Computed properties of CaLaRu4P4 (Cmmm)

CaLaRu4P4 was derived from CaCo2P2 (I4/mmm) by replacing Co by Ru, then replacing 50% of the Ca by La in an ordered pattern.

How was it computed?
We optimised the atoms and lattice with plane-wave r2SCAN in our DFT code, keeping the symmetry. For comparison we relaxed it with the hybrid HSE06 (our DFT code) and PBEsol (our DFT code).

Computing times, on virtual CPUs of a shared AMD EPYC server
Method | k-points | One run
r2SCAN (our DFT code) | 6×6×5 | 46 s on 1 CPU
r2SCAN (VASP) | 6×6×5 | not given
PBEsol (our DFT code) | 6×6×5 | 22 s on 1 CPU
r2SCAN+SOC (our DFT code) | 6×6×5 | 56 s on 2 CPUs
r2SCAN-L (VASP) | 6×6×5 | not given
HSE12s (our DFT code) | 6×6×5 | 57 s on 4 CPUs
HSE06 (our DFT code) | 6×6×5 | 47 s on 4 CPUs
PBEsol+DMFT (w2dynamics) | 6×6×6 | not given
One run is the wall time to compute the 10-atom cell from scratch, at fixed geometry with those k-points, plus any analysis of its bands, orbitals and charges, which differs between methods. DMFT's k-points and times are for primitive cells, which can have fewer atoms, and one run covers its bands and all the iterations of its loop.

The formation energy's elemental references include orthorhombic P. HSE06 tends to make a metal's bands too wide and its moments too large, so a GGA is often nearer to measurement. The density of states is a broadened average over interpolated bands, and can be 20% or more from the value at the Fermi level itself.

Where are the atoms?
The crystal is orthorhombic (Cmmm). Its primitive cell in extended XYZ format, in Å:
10
Lattice="-2.016 -2.016 -5.3148 2.016 2.016 -5.3148 4.0295 -4.0295 0" pbc="T T T"
P 0 0 -6.847
P 2.015 -2.015 -1.501
P 2.015 -2.015 -9.129
P 0 0 -3.783
La 0 0 0
Ca 2.015 -2.015 -5.315
Ru 2.023 -0.007 -2.657
Ru 2.007 -4.023 -2.657
Ru 0.007 -2.023 -2.657
Ru 4.023 -2.007 -2.657

What does the calculation predict?
Method | Formation energy (eV/atom) | Volume per atom (Å³) | Bulk modulus (GPa) | Density of states within 0.4 eV of E_F (states/eV per atom)
r2SCAN | −1.088 | 17.27 | n/a | 0.37
HSE06 | −1.161 | 16.45 | 106 | 0.26
PBEsol | −1.035 | 16.21 | 124 | 0.37

It has no band gap in r2SCAN. It has none in HSE12s or HSE06 either. Dynamical mean-field theory (PBEsol+DMFT in w2dynamics; U = 4.7 eV and J = 0.62 eV on Ru d; a static U of 2 eV on P p; no 4f states) describes the paramagnet at 600 K. Such results depend on U and J, and some true Mott insulators stay metals. The paramagnet is a Fermi liquid. It has a mass enhancement of 1.1 and no large unscreened d moment.

What is known of its stability?
At 0 K, r2SCAN finds no imaginary vibration at the zone centre. Its r2SCAN energy of mixing from CaRu2P2 and LaRu2P2 in the I4/mmm structure is +6 meV/atom.